Relaxed structures: Hf2TiN2O3

In Hf2TiN2O3, a fraction x of the Ti atoms was replaced by Zr. Every composition used one cell of 16 atoms with 2 of these sites, and the atoms and the lattice relaxed.

Hf4ZrTiN4O6 (Cm), relaxed in PBEsol (GPAW):
{"group": "Cm", "cell": {"a": 10.376, "b": 3.99, "c": 10.456, "beta": 90.49}, "sites": [["Hf", "2a", 0.1927, 0, 0.5014], ["Hf", "2a", 0.3069, 0.5, 0.9955], ["Hf", "2a", 0.3559, 0.5, 0.3073], ["Hf", "2a", 0.3569, 0.5, 0.6987], ["N", "2a", 0.1908, 0.5, 0.8241], ["N", "2a", 0.1993, 0.5, 0.1684], ["N", "2a", 0.2975, 0, 0.6798], ["N", "2a", 0.3004, 0, 0.3299], ["O", "2a", 0.044, 0, 0.3685], ["O", "2a", 0.0466, 0, 0.6385], ["O", "2a", 0.246, 0, 0.9941], ["O", "2a", 0.256, 0.5, 0.5035], ["O", "2a", 0.4543, 0.5, 0.1341], ["O", "2a", 0.4629, 0.5, 0.8675], ["Ti", "2a", 0.1467, 0, 0.8], ["Zr", "2a", 0.143, 0, 0.1887]]}

Hf2ZrN2O3 (Amm2), relaxed in PBEsol (GPAW):
{"group": "Amm2", "cell": {"a": 10.514, "b": 4.029, "c": 10.528}, "sites": [["Hf", "2a", 0, 0, 0.1916], ["Hf", "2b", 0.5, 0, 0.8084], ["Hf", "4c", 0.3074, 0, 0.1441], ["N", "4c", 0.1714, 0, 0.3], ["N", "4c", 0.3289, 0, 0.6997], ["O", "2a", 0, 0, 0.7509], ["O", "2b", 0.5, 0, 0.2476], ["O", "4c", 0.1343, 0, 0.044], ["O", "4c", 0.3668, 0, 0.9569], ["Zr", "4c", 0.1928, 0, 0.8562]]}
